Nb4FeCu (P4/mbm)

Nb4FeCu was built from Nb2Fe (I4/mcm) by making a 2 + 2 superlattice of Fe and Cu (001) planes.

Structure relaxed by r2SCAN in the program VASP. Relaxed separately: PBEsol (VASP) and the machine-learned potential SevenNet-l3i5.

Computing times, on virtual CPUs of a shared Intel Xeon server
Method | k-points | One run
r2SCAN (VASP) | 5×5×3 | not given
r2SCAN (GPAW) | 5×5×3 | 25 min on 8 CPUs
PBEsol (VASP) | 5×5×3 | not given
MS-PBEl (VASP) | 5×5×3 | not given
SevenNet-l3i5 | n/a | 1.1 s on 1 CPU
One run is the wall time to compute the 24-atom cell from scratch, at fixed geometry with those k-points, plus any analysis of its bands, orbitals and charges, which differs between methods.

The properties listed below are for a state with no moment on Fe. The density of states is a broadened average over interpolated bands, and can be 20% or more from the value at the Fermi level itself.

The crystal is tetragonal, P4/mbm (No. 127), with a = 6.141 Å, c = 10.015 Å. Its sites are Cu 4e (0, 0, 0.1248); Fe 4e (0, 0, 0.3736); Nb 8k (0.341, 0.159, 0.2527), 4g (0.151, 0.349, 0), 4h (0.161, 0.339, 1/2).

Formation energy (eV/atom): r2SCAN gives 0.093, PBEsol gives −0.006, SevenNet-l3i5 gives 0.017
Volume per atom (Å³): r2SCAN gives 15.74, PBEsol gives 15.38, SevenNet-l3i5 gives 16.15
Bulk modulus (GPa): SevenNet-l3i5 gives 188
Density of states within 0.4 eV of E_F (states/eV per atom): r2SCAN gives 1.07, PBEsol gives 1.12

It has no band gap in r2SCAN, and the states at the Fermi level are mainly Nb d and Fe d.

At 0 K, SevenNet-l3i5 finds no imaginary vibration at the zone centre. In r2SCAN it is unstable against its elements.